Relaxed structures from a DFT study of Br on N's site in BN (P63/mmc)

They can include metastable forms and reference structures, such as a clean host or a free molecule. Learned potentials proposed many of the starting structures, and made any amorphous part.

A periodic cell (B100BrN99, charge +2), relaxed in r2SCAN+rVV10:
200
Lattice="12.5026 0 0 6.2513 10.8276 0 0 0 13.0573" pbc="T T T"
N 1.25 0.723 1.641
N 3.75 0.723 1.607
N 6.25 0.723 1.587
N 8.751 0.723 1.596
N 11.252 0.722 1.632
B 2.502 1.444 1.611
B 5.002 1.445 1.589
B 7.499 1.445 1.582
B 9.999 1.445 1.599
B 12.502 1.444 1.621
N 2.5 2.888 1.624
N 5 2.888 1.601
N 7.501 2.888 1.595
N 10.001 2.888 1.614
N 12.502 2.888 1.64
B 3.752 3.611 1.598
B 6.25 3.611 1.59
B 8.748 3.611 1.59
B 11.25 3.612 1.604
B 13.754 3.612 1.609
N 3.75 5.053 1.6
N 6.25 5.053 1.598
N 8.751 5.054 1.596
N 11.251 5.054 1.602
N 13.752 5.054 1.605
B 5.001 5.775 1.589
B 7.5 5.775 1.588
B 10 5.777 1.585
B 12.502 5.777 1.587
B 15.004 5.776 1.587
N 5.001 7.219 1.594
N 7.501 7.219 1.596
N 10.001 7.219 1.587
N 12.502 7.219 1.584
N 15.002 7.219 1.586
B 6.25 7.938 1.59
B 8.751 7.939 1.586
B 11.252 7.941 1.577
B 13.752 7.941 1.575
B 16.252 7.939 1.581
N 6.251 9.385 1.615
N 8.751 9.385 1.604
N 11.252 9.385 1.584
N 13.752 9.384 1.58
N 16.253 9.384 1.596
B 7.502 10.104 1.606
B 10.003 10.105 1.589
B 12.502 10.106 1.575
B 15 10.105 1.579
B 17.502 10.104 1.599
B 8.695 0.712 4.719
N 9.956 1.457 4.715
N 11.223 3.65 4.731
N 13.781 3.65 4.745
B 11.236 5.114 4.734
B 13.767 5.114 4.737
B 8.792 9.347 4.747
B 16.212 9.348 4.715
N 7.518 10.068 4.744
N 14.99 10.104 4.738
N 17.487 10.067 4.717
B 11.02 0.593 4.84
B 3.807 0.712 4.754
B 6.251 0.719 4.809
N 2.545 1.454 4.755
N 5.015 1.451 4.805
N 7.487 1.451 4.784
B 2.534 2.911 4.779
B 5.011 2.894 4.828
B 7.489 2.894 4.814
B 9.966 2.913 4.753
N 3.757 3.619 4.818
N 8.742 3.619 4.801
B 3.757 5.067 4.816
B 8.744 5.068 4.815
N 5.002 5.779 4.842
N 7.499 5.778 4.847
N 9.993 5.791 4.79
N 12.501 5.794 4.756
N 15.011 5.79 4.785
B 4.995 7.212 4.805
B 7.505 7.212 4.816
B 10.008 7.227 4.808
B 12.502 7.238 4.803
B 14.996 7.227 4.791
N 6.25 7.936 4.799
N 8.756 7.931 4.796
N 11.253 7.946 4.822
N 13.751 7.946 4.808
N 16.248 7.932 4.772
B 6.251 9.348 4.758
B 11.264 9.382 4.814
B 13.741 9.382 4.795
N 10.013 10.104 4.773
N 12.502 10.109 4.82
B 1.477 0.594 4.873
B 12.501 3.158 4.861
N 6.25 3.616 4.852
B 6.25 5.058 4.854
Br 12.484 1.447 5.932
N 6.251 0.722 8.132
N 4.999 2.887 8.147
N 7.503 2.887 8.148
B 6.251 3.609 8.136
N 6.251 5.053 8.121
N 8.753 5.051 8.147
B 5.001 5.774 8.139
B 7.501 5.774 8.135
N 7.5 7.22 8.146
N 10.001 7.218 8.132
N 12.502 7.217 8.141
N 15.003 7.218 8.14
B 11.252 7.94 8.139
B 13.752 7.94 8.145
N 11.25 9.385 8.135
N 13.754 9.384 8.14
B 12.502 10.105 8.139
N 3.747 0.723 8.223
N 8.754 0.722 8.23
B 5.001 1.444 8.167
B 7.501 1.444 8.17
B 3.751 3.609 8.198
B 8.75 3.61 8.197
N 11.253 5.05 8.232
N 13.752 5.05 8.236
N 3.749 5.051 8.153
B 10.001 5.775 8.17
B 12.502 5.776 8.213
B 15.003 5.774 8.177
N 5.001 7.22 8.151
B 6.251 7.939 8.197
B 8.751 7.94 8.167
B 16.253 7.939 8.175
N 8.749 9.386 8.224
N 16.255 9.386 8.233
B 10.002 10.105 8.204
B 15.001 10.104 8.211
N 2.497 2.886 8.298
N 10.004 2.886 8.299
N 6.251 9.387 8.297
B 2.506 1.443 8.367
B 9.995 1.443 8.372
B 11.249 3.615 8.373
B 13.755 3.615 8.373
B 7.505 10.101 8.366
B 17.499 10.1 8.372
N 1.253 0.72 8.501
N 11.248 0.72 8.507
N 12.502 2.891 8.507
B 12.502 1.443 8.616
B 6.261 0.721 11.417
N 5.012 1.445 11.427
N 7.51 1.446 11.43
B 5.011 2.889 11.431
B 7.511 2.89 11.431
N 6.261 3.61 11.419
N 8.762 3.611 11.448
B 3.761 5.056 11.438
B 6.263 5.054 11.419
B 8.761 5.055 11.432
N 5.012 5.775 11.424
N 7.512 5.777 11.419
N 10.01 5.779 11.433
N 12.511 5.776 11.449
N 15.012 5.776 11.441
B 5.01 7.218 11.436
B 7.51 7.22 11.429
B 10.012 7.223 11.418
B 12.512 7.22 11.42
B 15.012 7.22 11.429
N 6.259 7.942 11.447
N 8.76 7.942 11.426
N 11.263 7.943 11.407
N 13.762 7.941 11.415
N 16.263 7.941 11.438
B 8.762 9.385 11.449
B 11.26 9.387 11.409
B 13.762 9.385 11.417
N 10.01 10.11 11.432
N 12.512 10.105 11.406
N 15.013 10.107 11.444
B 1.261 0.723 11.513
B 3.762 0.726 11.45
B 8.759 0.723 11.458
B 11.259 0.723 11.518
N 2.51 1.446 11.494
N 10.009 1.446 11.499
N 12.511 1.446 11.534
B 2.511 2.89 11.487
B 10.011 2.89 11.486
B 12.511 2.892 11.52
N 3.76 3.612 11.45
N 11.261 3.613 11.501
N 13.762 3.612 11.503
B 11.259 5.058 11.462
B 13.762 5.057 11.465
B 6.261 9.384 11.483
B 16.262 9.383 11.46
N 7.511 10.108 11.492
N 17.512 10.107 11.498

A periodic cell (B100BrN99), relaxed in r2SCAN+rVV10:
200
Lattice="12.5026 0 0 6.2513 10.8276 0 0 0 13.0573" pbc="T T T"
N 8.749 0.72 1.544
N 11.25 0.72 1.506
B 10 1.443 1.519
B 12.502 1.444 1.544
N 2.503 2.886 1.55
N 10.002 2.888 1.529
N 12.503 2.89 1.504
B 11.252 3.611 1.522
B 13.755 3.61 1.528
N 11.252 5.055 1.549
N 13.753 5.054 1.534
N 16.252 9.381 1.54
B 17.502 10.103 1.534
N 1.249 0.721 1.563
N 3.752 0.719 1.598
N 6.251 0.72 1.589
B 2.5 1.442 1.571
B 5.001 1.442 1.594
B 7.501 1.442 1.575
N 5.002 2.885 1.589
N 7.501 2.887 1.586
B 3.752 3.608 1.573
B 6.25 3.608 1.592
B 8.752 3.608 1.57
N 3.752 5.052 1.57
N 6.253 5.052 1.594
N 8.752 5.052 1.588
B 5.002 5.773 1.582
B 7.502 5.774 1.595
B 10.002 5.775 1.577
B 12.502 5.775 1.55
B 15.004 5.773 1.553
N 5.002 7.217 1.576
N 7.504 7.218 1.594
N 10.002 7.218 1.589
N 12.502 7.219 1.568
N 15.002 7.217 1.561
B 6.253 7.939 1.578
B 8.753 7.94 1.594
B 11.252 7.939 1.583
B 13.753 7.939 1.565
B 16.253 7.938 1.558
N 6.252 9.382 1.557
N 8.753 9.383 1.596
N 11.253 9.382 1.592
N 13.752 9.382 1.568
B 7.502 10.105 1.573
B 10.003 10.104 1.597
B 12.502 10.105 1.584
B 15.002 10.104 1.551
B 11.297 0.866 4.317
B 12.402 2.779 4.319
N 13.703 3.531 4.439
N 17.547 10.19 4.444
N 9.997 1.479 4.52
N 11.221 3.599 4.521
N 2.524 1.433 4.636
B 2.483 2.877 4.594
B 9.962 2.913 4.598
B 13.729 4.998 4.61
B 6.252 9.408 4.598
B 16.29 9.434 4.616
N 7.524 10.092 4.64
B 3.778 0.709 4.7
B 8.766 0.736 4.678
N 3.729 3.604 4.719
B 11.248 5.036 4.678
B 3.739 5.05 4.737
N 12.501 5.751 4.693
N 14.984 5.753 4.703
B 4.998 7.232 4.741
B 15.011 7.214 4.735
N 6.246 7.964 4.723
N 16.264 7.97 4.709
B 8.777 9.368 4.7
N 15.023 10.121 4.698
B 6.266 0.72 4.797
N 5.011 1.443 4.766
N 7.51 1.45 4.783
B 4.987 2.888 4.783
B 7.484 2.895 4.805
N 6.233 3.616 4.834
N 8.726 3.624 4.771
B 6.237 5.062 4.827
B 8.737 5.065 4.808
N 4.987 5.784 4.79
N 7.487 5.788 4.837
N 10.001 5.765 4.788
B 7.494 7.232 4.783
B 10.011 7.208 4.794
B 12.515 7.2 4.771
N 8.759 7.933 4.762
N 11.265 7.928 4.803
N 13.763 7.935 4.771
B 11.274 9.373 4.798
B 13.776 9.383 4.774
N 10.022 10.095 4.75
N 12.522 10.102 4.805
B 1.359 0.661 4.871
Br 12.665 1.36 6.301
N 6.251 0.721 8.186
B 7.506 1.441 8.221
N 4.997 2.885 8.221
N 7.505 2.885 8.205
B 6.251 3.607 8.181
N 3.748 5.047 8.197
N 8.754 5.049 8.206
N 6.25 5.052 8.158
B 4.999 5.774 8.169
B 7.502 5.774 8.181
B 10.006 5.77 8.221
B 15 5.769 8.21
N 5.003 7.222 8.199
N 7.5 7.222 8.22
N 10.002 7.217 8.184
N 12.504 7.213 8.157
N 15.005 7.216 8.162
B 8.751 7.943 8.248
B 11.253 7.937 8.173
B 13.755 7.938 8.154
B 16.255 7.943 8.212
N 11.25 9.383 8.19
N 13.757 9.384 8.159
B 12.504 10.104 8.175
N 8.76 0.721 8.303
B 4.996 1.441 8.252
B 3.743 3.602 8.282
B 8.758 3.604 8.262
N 11.256 5.045 8.305
N 13.752 5.043 8.304
B 12.504 5.769 8.254
B 6.252 7.948 8.283
N 16.261 9.388 8.305
B 10.002 10.104 8.315
B 15.008 10.105 8.255
N 3.746 0.721 8.373
N 10.007 2.884 8.418
N 8.749 9.386 8.369
B 10.004 1.438 8.494
N 2.497 2.881 8.467
B 11.257 3.608 8.496
B 13.749 3.609 8.514
N 6.253 9.388 8.467
B 17.501 10.107 8.514
B 2.502 1.436 8.579
B 7.508 10.106 8.578
N 11.24 0.716 8.726
N 12.501 2.9 8.729
N 1.272 0.708 8.837
B 12.506 1.44 8.819
N 5.002 5.777 11.449
B 12.503 7.219 11.44
B 15.003 7.22 11.438
N 11.253 7.941 11.448
N 13.752 7.941 11.426
B 13.753 9.384 11.44
N 12.504 10.107 11.447
B 3.752 0.724 11.528
B 6.253 0.723 11.458
B 8.753 0.723 11.491
N 5.003 1.444 11.48
N 7.503 1.445 11.456
B 5.001 2.888 11.476
B 7.503 2.888 11.462
B 10.001 2.89 11.532
N 3.753 3.611 11.493
N 6.252 3.61 11.456
N 8.751 3.612 11.482
B 3.752 5.054 11.461
B 6.251 5.053 11.456
B 8.751 5.055 11.469
B 11.252 5.054 11.492
B 13.755 5.055 11.49
N 7.5 5.776 11.461
N 10.002 5.775 11.465
N 12.503 5.775 11.464
N 15.005 5.777 11.453
B 5.001 7.221 11.466
B 7.503 7.221 11.477
B 10.003 7.219 11.459
N 6.253 7.939 11.499
N 8.754 7.942 11.477
N 16.253 7.941 11.458
B 8.752 9.386 11.528
B 11.254 9.385 11.461
B 16.253 9.385 11.494
N 10.004 10.106 11.505
N 15.003 10.107 11.466
B 1.253 0.722 11.602
B 11.251 0.721 11.581
N 2.504 1.446 11.593
N 10 1.446 11.55
N 12.502 1.445 11.618
B 2.503 2.889 11.553
B 12.504 2.891 11.579
N 11.251 3.612 11.551
N 13.755 3.613 11.556
B 6.252 9.383 11.559
N 7.503 10.103 11.596
N 17.503 10.103 11.562

A periodic cell (B100BrN99, charge -2), relaxed in r2SCAN+rVV10:
200
Lattice="12.5026 0 0 6.2513 10.8276 0 0 0 13.0573" pbc="T T T"
N 12.48 2.899 0.907
N 1.253 0.707 1.142
B 12.501 1.453 1.132
N 2.507 2.889 1.138
B 13.742 3.613 1.086
B 2.498 1.441 1.234
B 11.257 3.606 1.229
N 11.257 0.726 1.334
N 13.751 5.053 1.289
B 10.008 1.445 1.437
N 10.007 2.888 1.402
B 3.74 3.604 1.386
N 11.253 5.048 1.402
B 12.504 5.769 1.427
B 7.5 10.114 1.4
N 3.742 0.724 1.458
B 4.993 1.444 1.542
N 4.993 2.887 1.52
B 8.759 3.606 1.547
N 3.746 5.049 1.481
B 14.996 5.768 1.456
N 6.252 9.387 1.496
N 8.748 9.387 1.548
B 17.507 10.115 1.478
N 6.247 0.722 1.623
N 8.756 0.724 1.57
B 7.502 1.443 1.608
N 7.502 2.887 1.601
B 6.247 3.606 1.595
N 6.248 5.051 1.609
N 8.754 5.05 1.588
B 4.995 5.771 1.584
B 7.502 5.772 1.627
B 10.008 5.767 1.561
N 4.999 7.218 1.604
N 7.501 7.218 1.626
N 10.002 7.214 1.636
N 12.502 7.211 1.59
N 15.001 7.213 1.578
B 6.25 7.945 1.594
B 8.751 7.942 1.623
B 11.252 7.937 1.639
B 13.751 7.936 1.612
B 16.251 7.94 1.601
N 11.248 9.384 1.649
N 13.752 9.383 1.645
N 16.256 9.387 1.578
B 9.997 10.11 1.561
B 12.5 10.105 1.647
B 15.005 10.107 1.606
Br 13.332 2.553 3.555
N 7.446 1.422 4.843
N 6.258 3.615 4.838
N 16.261 7.943 4.845
B 16.247 9.392 4.842
N 14.962 10.063 4.831
B 6.214 0.695 4.92
B 8.673 0.68 4.858
B 11.16 0.783 4.897
N 9.878 1.403 4.925
B 7.492 2.873 4.866
B 6.278 5.064 4.862
N 5.036 5.799 4.853
N 7.53 5.785 4.913
B 5.027 7.25 4.864
B 15.016 7.192 4.924
N 6.272 7.997 4.928
B 13.724 9.33 4.906
N 12.478 10.068 4.947
N 17.483 10.148 4.872
N 4.993 1.438 5.016
B 5.011 2.888 4.958
N 8.738 3.589 4.953
B 8.778 5.029 4.992
B 3.793 5.061 4.985
N 15.04 5.762 5.027
B 7.513 7.239 4.975
N 13.744 7.885 4.97
B 11.235 9.343 5.049
B 6.257 9.47 5.017
B 9.981 2.841 5.078
N 3.794 3.622 5.083
N 10.055 5.69 5.102
B 12.513 7.12 5.107
B 10.02 7.158 5.086
N 8.765 7.943 5.066
N 11.265 7.883 5.069
B 12.329 1.939 5.177
B 8.731 9.418 5.172
N 9.999 10.103 5.16
B 3.756 0.735 5.27
N 11.273 3.389 5.34
B 11.325 4.855 5.272
N 12.55 5.673 5.317
N 7.489 10.214 5.253
B 13.86 5.026 5.512
B 1.26 0.89 5.559
N 2.592 1.48 5.644
B 2.61 2.961 5.631
N 14.074 3.779 6.192
B 13.783 3.628 7.75
N 12.498 2.886 8.124
N 6.251 0.72 8.248
N 8.747 0.72 8.179
N 11.248 0.722 8.188
B 7.5 1.442 8.203
B 10.002 1.445 8.18
B 12.502 1.468 8.171
N 7.499 2.885 8.202
N 9.996 2.883 8.219
B 6.248 3.606 8.224
B 8.755 3.604 8.2
B 11.269 3.596 8.163
N 3.746 5.053 8.241
N 6.247 5.052 8.194
N 8.748 5.051 8.202
N 11.249 5.053 8.225
B 4.988 5.769 8.201
B 7.499 5.772 8.188
B 10.008 5.768 8.219
N 4.997 7.218 8.187
N 7.498 7.218 8.201
B 6.247 7.942 8.191
B 8.75 7.941 8.238
B 16.248 7.943 8.206
N 6.248 9.384 8.213
N 13.751 9.387 8.223
N 16.251 9.386 8.18
B 12.501 10.106 8.249
B 15 10.107 8.185
B 17.502 10.113 8.186
N 1.249 0.72 8.277
B 4.999 1.442 8.307
B 2.503 1.458 8.317
N 2.512 2.877 8.307
N 5.006 2.884 8.296
B 3.737 3.597 8.292
N 13.746 5.077 8.273
B 12.511 5.771 8.268
B 14.983 5.774 8.266
N 9.999 7.218 8.253
N 12.498 7.228 8.299
N 15.002 7.228 8.265
B 11.251 7.941 8.276
B 13.749 7.942 8.259
N 8.749 9.383 8.283
N 11.251 9.385 8.286
B 7.498 10.114 8.255
B 10.001 10.108 8.313
N 3.758 0.715 8.377
N 12.492 1.424 11.226
B 2.49 2.875 11.249
B 12.492 2.873 11.213
N 11.236 3.595 11.236
N 13.743 3.594 11.228
B 1.242 0.707 11.269
B 11.246 0.705 11.283
N 2.493 1.428 11.29
N 9.991 1.424 11.318
B 9.993 2.869 11.292
N 3.744 3.595 11.317
B 3.743 5.037 11.342
B 11.24 5.034 11.298
B 13.743 5.034 11.269
N 12.49 5.756 11.325
N 14.996 5.757 11.336
N 7.493 10.088 11.329
N 17.494 10.087 11.341
B 3.738 0.708 11.364
B 6.24 0.707 11.431
B 8.743 0.704 11.384
N 4.991 1.429 11.407
N 7.492 1.427 11.418
B 4.991 2.874 11.372
B 7.494 2.871 11.396
N 6.244 3.594 11.409
N 8.742 3.593 11.363
B 6.242 5.037 11.403
B 8.739 5.036 11.379
N 4.994 5.761 11.397
N 7.491 5.762 11.415
N 9.988 5.758 11.372
B 4.991 7.203 11.399
B 7.491 7.205 11.41
B 9.992 7.199 11.41
B 12.491 7.196 11.395
B 14.992 7.198 11.388
N 6.24 7.924 11.4
N 8.743 7.923 11.421
N 11.242 7.922 11.438
N 13.742 7.921 11.426
N 16.242 7.923 11.408
B 6.244 9.368 11.351
B 8.741 9.368 11.386
B 11.241 9.366 11.441
B 13.741 9.364 11.437
B 16.245 9.367 11.389
N 9.992 10.089 11.417
N 14.992 10.087 11.416
N 12.491 10.089 11.456

A periodic cell (B100BrN99, charge -1, atomic moments summing to 0.6 μB), relaxed in r2SCAN+rVV10:
200
Lattice="12.5026 0 0 6.2513 10.8276 0 0 0 13.0573" pbc="T T T"
N 1.251 0.72 1.492
N 11.249 0.72 1.506
B 2.498 1.442 1.53
B 12.501 1.443 1.536
N 2.501 2.887 1.527
N 12.501 2.889 1.505
B 13.75 3.608 1.538
N 13.752 5.054 1.543
N 6.25 9.382 1.526
N 16.25 9.382 1.543
B 7.5 10.107 1.53
B 17.502 10.107 1.537
N 3.751 0.72 1.552
N 6.25 0.721 1.602
N 8.75 0.721 1.57
B 4.999 1.442 1.588
B 7.501 1.442 1.602
B 10.003 1.442 1.554
N 5 2.886 1.593
N 7.5 2.887 1.614
N 10 2.887 1.559
B 3.747 3.608 1.567
B 6.25 3.608 1.613
B 8.753 3.607 1.601
B 11.252 3.607 1.553
N 3.749 5.053 1.574
N 6.25 5.052 1.61
N 8.75 5.052 1.611
N 11.251 5.053 1.568
B 4.999 5.775 1.592
B 7.5 5.775 1.611
B 10.002 5.774 1.599
B 12.501 5.774 1.568
B 15 5.774 1.566
N 4.999 7.218 1.572
N 7.5 7.218 1.587
N 10.001 7.218 1.599
N 12.501 7.218 1.584
N 15.001 7.218 1.567
B 6.249 7.942 1.567
B 8.751 7.941 1.584
B 11.251 7.939 1.595
B 13.751 7.939 1.58
B 16.251 7.941 1.565
N 8.752 9.383 1.552
N 11.252 9.383 1.593
N 13.752 9.383 1.582
B 10.001 10.105 1.569
B 12.502 10.104 1.596
B 15.002 10.105 1.569
B 1.353 0.663 4.435
B 11.334 0.976 4.409
B 12.327 2.697 4.407
N 13.683 3.504 4.443
N 17.559 10.223 4.44
N 2.572 1.414 4.544
N 7.563 10.059 4.543
N 9.968 1.5 4.608
B 2.473 2.853 4.56
N 11.189 3.615 4.609
B 13.717 4.966 4.626
B 6.267 9.428 4.557
B 16.312 9.46 4.623
B 9.936 2.929 4.703
N 3.721 3.599 4.738
N 12.497 5.745 4.74
N 14.978 5.746 4.705
B 15.015 7.215 4.74
N 6.248 7.974 4.735
N 16.269 7.978 4.702
N 15.03 10.129 4.738
B 3.79 0.705 4.755
B 8.763 0.75 4.754
B 4.976 2.887 4.843
B 3.731 5.045 4.754
B 11.236 5.033 4.755
N 4.979 5.789 4.821
B 5.002 7.242 4.752
B 7.492 7.242 4.841
B 12.52 7.192 4.822
N 13.767 7.934 4.799
B 8.787 9.361 4.754
B 13.788 9.386 4.822
N 10.039 10.086 4.826
B 6.27 0.722 4.894
N 5.021 1.441 4.866
N 7.502 1.458 4.884
B 7.47 2.903 4.905
N 6.219 3.623 4.913
N 8.701 3.64 4.883
B 6.227 5.069 4.886
B 8.726 5.075 4.903
N 7.476 5.799 4.911
N 9.993 5.771 4.883
B 10.013 7.207 4.893
N 8.766 7.927 4.865
N 11.273 7.921 4.891
B 11.284 9.368 4.883
N 12.531 10.101 4.89
Br 12.587 1.39 6.258
N 6.251 5.052 8.143
N 12.502 7.215 8.149
N 15.004 7.217 8.143
B 11.251 7.939 8.148
B 13.753 7.939 8.14
B 12.502 10.105 8.15
N 6.251 0.721 8.162
B 4.996 1.441 8.21
B 7.505 1.441 8.204
N 4.997 2.885 8.193
N 7.505 2.885 8.188
B 6.251 3.606 8.157
B 8.76 3.603 8.244
N 3.748 5.048 8.181
N 8.754 5.049 8.185
B 4.999 5.774 8.152
B 7.502 5.774 8.157
B 10.004 5.77 8.2
B 12.502 5.771 8.243
B 15 5.77 8.193
N 5.003 7.221 8.181
N 7.5 7.221 8.191
N 10.001 7.217 8.161
B 8.75 7.944 8.209
B 16.255 7.944 8.194
N 11.25 9.384 8.159
N 13.755 9.384 8.151
B 15.005 10.106 8.246
N 3.746 0.721 8.312
N 8.755 0.721 8.298
B 3.741 3.602 8.25
N 11.253 5.048 8.295
N 13.751 5.048 8.294
B 6.251 7.949 8.251
N 8.749 9.386 8.313
N 16.256 9.386 8.296
B 9.999 10.106 8.259
N 2.496 2.884 8.422
N 10.006 2.884 8.405
N 6.251 9.387 8.425
B 2.499 1.436 8.504
B 10.003 1.436 8.482
B 11.258 3.61 8.481
B 13.745 3.61 8.488
B 7.506 10.109 8.505
B 17.498 10.109 8.491
N 1.27 0.709 8.745
N 11.231 0.71 8.72
B 12.501 1.443 8.714
N 12.501 2.91 8.719
B 6.252 0.726 11.445
N 6.251 3.613 11.438
B 6.25 5.057 11.435
N 5 5.779 11.435
N 7.499 5.779 11.438
B 10 7.222 11.443
B 12.501 7.221 11.43
B 15.002 7.221 11.438
N 11.251 7.944 11.424
N 13.751 7.944 11.421
B 11.251 9.388 11.435
B 13.753 9.387 11.432
N 12.502 10.109 11.426
B 3.751 0.727 11.494
B 8.752 0.727 11.493
N 2.503 1.448 11.546
N 5.002 1.447 11.461
N 7.501 1.448 11.459
N 9.998 1.449 11.546
B 2.501 2.891 11.526
B 5.001 2.891 11.458
B 7.501 2.892 11.458
B 10.001 2.892 11.53
N 3.752 3.613 11.476
N 8.75 3.614 11.478
N 11.249 3.615 11.545
N 13.754 3.614 11.54
B 3.75 5.056 11.454
B 8.749 5.057 11.457
B 11.25 5.056 11.49
B 13.751 5.056 11.486
N 9.999 5.779 11.456
N 12.5 5.778 11.463
N 15.002 5.778 11.451
B 4.999 7.223 11.454
B 7.5 7.222 11.457
N 6.25 7.942 11.476
N 8.751 7.944 11.461
N 16.251 7.944 11.451
B 6.25 9.387 11.526
B 8.75 9.388 11.493
B 16.253 9.388 11.487
N 7.501 10.107 11.545
N 10.002 10.11 11.471
N 15.001 10.11 11.465
N 17.501 10.108 11.541
B 1.25 0.726 11.561
B 11.251 0.727 11.558
N 12.502 1.448 11.584
B 12.502 2.892 11.558

A periodic cell (B100BrN99, charge +1, atomic moments summing to 0.5 μB), relaxed in r2SCAN+rVV10:
200
Lattice="12.5026 0 0 6.2513 10.8276 0 0 0 13.0573" pbc="T T T"
N 1.248 0.722 1.603
N 3.749 0.722 1.622
N 6.249 0.722 1.617
N 8.749 0.722 1.581
N 11.249 0.721 1.562
B 2.499 1.444 1.601
B 5 1.444 1.615
B 7.499 1.444 1.597
B 9.998 1.444 1.561
B 12.5 1.444 1.579
N 2.5 2.888 1.601
N 5 2.888 1.621
N 7.5 2.888 1.612
N 10 2.888 1.58
N 12.501 2.889 1.573
B 3.751 3.61 1.604
B 6.25 3.61 1.615
B 8.749 3.61 1.596
B 11.249 3.611 1.569
B 13.752 3.611 1.578
N 3.75 5.053 1.604
N 6.25 5.053 1.618
N 8.75 5.053 1.614
N 11.25 5.054 1.59
N 13.752 5.054 1.588
B 5 5.774 1.604
B 7.5 5.774 1.612
B 10 5.775 1.601
B 12.501 5.776 1.586
B 15.002 5.776 1.591
N 5 7.218 1.598
N 7.5 7.218 1.612
N 10.001 7.219 1.617
N 12.501 7.219 1.603
N 15.001 7.219 1.594
B 6.25 7.939 1.593
B 8.751 7.939 1.61
B 11.251 7.941 1.609
B 13.751 7.941 1.594
B 16.252 7.939 1.584
N 6.25 9.383 1.588
N 8.751 9.384 1.616
N 11.251 9.384 1.62
N 13.751 9.384 1.597
N 16.251 9.383 1.576
B 7.5 10.105 1.593
B 10.001 10.106 1.613
B 12.501 10.106 1.607
B 15 10.105 1.576
B 17.501 10.104 1.565
B 11.156 0.701 4.531
N 9.972 1.465 4.613
B 12.475 2.99 4.592
N 11.22 3.627 4.636
N 13.757 3.606 4.613
N 17.51 10.108 4.587
B 8.729 0.724 4.739
B 2.514 2.899 4.728
B 9.966 2.909 4.681
B 11.24 5.076 4.75
B 13.754 5.067 4.717
B 6.248 9.37 4.708
B 16.245 9.381 4.704
N 7.516 10.08 4.744
B 3.791 0.711 4.787
N 2.531 1.446 4.751
N 7.498 1.449 4.846
N 3.748 3.612 4.819
N 8.736 3.62 4.826
B 3.75 5.059 4.823
N 9.996 5.779 4.847
N 12.501 5.774 4.776
N 15.001 5.776 4.795
B 4.997 7.219 4.814
B 12.507 7.22 4.844
B 15.002 7.222 4.817
N 6.25 7.944 4.801
N 8.757 7.933 4.841
N 13.755 7.941 4.844
N 16.254 7.945 4.788
B 8.783 9.358 4.781
B 13.757 9.383 4.84
N 10.015 10.1 4.823
N 15.005 10.11 4.765
B 1.413 0.628 4.915
B 6.258 0.719 4.867
N 5.012 1.445 4.853
B 5.002 2.89 4.863
B 7.49 2.893 4.862
N 6.244 3.614 4.902
B 6.246 5.058 4.892
B 8.742 5.063 4.862
N 4.996 5.779 4.86
N 7.495 5.781 4.898
B 7.501 7.219 4.852
B 10.009 7.217 4.863
N 11.258 7.937 4.879
B 11.267 9.377 4.87
N 12.51 10.105 4.879
Br 12.507 1.445 6.108
N 6.25 5.052 8.145
N 6.251 0.722 8.155
B 4.998 1.443 8.197
B 7.503 1.443 8.196
N 4.997 2.886 8.178
N 7.504 2.887 8.175
B 3.747 3.607 8.238
B 6.25 3.608 8.159
B 8.754 3.607 8.228
N 8.753 5.05 8.172
N 3.748 5.05 8.188
B 5 5.774 8.165
B 7.501 5.774 8.157
B 10.003 5.772 8.196
B 12.502 5.773 8.25
B 15.001 5.772 8.212
N 5.001 7.221 8.184
N 7.5 7.22 8.175
N 10.001 7.217 8.154
N 12.502 7.215 8.167
N 15.004 7.217 8.17
B 6.25 7.943 8.234
B 8.75 7.941 8.196
B 11.252 7.939 8.163
B 13.753 7.939 8.169
B 16.253 7.941 8.209
N 11.251 9.384 8.16
N 13.755 9.384 8.166
B 10.002 10.105 8.244
B 12.502 10.105 8.163
B 15.003 10.105 8.247
N 3.746 0.722 8.276
N 8.756 0.722 8.277
N 11.253 5.048 8.279
N 13.751 5.048 8.286
N 8.749 9.386 8.276
N 16.256 9.387 8.281
B 2.504 1.44 8.449
B 9.998 1.441 8.441
N 2.495 2.884 8.37
N 10.006 2.884 8.36
B 11.252 3.613 8.444
B 13.751 3.613 8.449
N 6.251 9.388 8.366
B 7.505 10.102 8.448
B 17.499 10.104 8.444
N 1.26 0.715 8.632
N 11.244 0.717 8.623
N 12.501 2.896 8.627
B 12.503 1.442 8.714
B 6.255 0.723 11.438
N 6.255 3.61 11.439
B 6.255 5.054 11.44
N 5.005 5.776 11.443
N 7.506 5.775 11.438
B 10.007 7.218 11.44
B 12.508 7.219 11.438
B 15.007 7.22 11.448
N 8.757 7.94 11.45
N 11.257 7.94 11.426
N 13.757 7.942 11.433
B 11.257 9.384 11.432
B 13.757 9.385 11.436
N 12.506 10.107 11.425
B 3.756 0.722 11.482
B 8.755 0.723 11.478
B 11.255 0.721 11.55
N 2.506 1.444 11.533
N 5.004 1.445 11.452
N 7.505 1.444 11.45
N 10.005 1.444 11.528
B 2.505 2.889 11.52
B 5.005 2.889 11.455
B 7.505 2.889 11.452
B 10.005 2.888 11.513
N 3.754 3.61 11.476
N 8.756 3.61 11.469
N 11.255 3.61 11.532
N 13.757 3.611 11.536
B 3.755 5.054 11.46
B 8.756 5.053 11.452
B 11.257 5.054 11.484
B 13.758 5.054 11.491
N 10.007 5.775 11.454
N 12.507 5.775 11.47
N 15.007 5.776 11.461
B 5.005 7.219 11.457
B 7.506 7.219 11.453
N 6.256 7.941 11.471
N 16.257 7.941 11.457
B 6.255 9.383 11.514
B 8.757 9.383 11.479
B 16.257 9.384 11.485
N 7.506 10.104 11.53
N 10.006 10.105 11.461
N 15.007 10.107 11.464
N 17.507 10.105 11.528
B 1.257 0.721 11.553
N 12.507 1.444 11.57
B 12.507 2.89 11.553
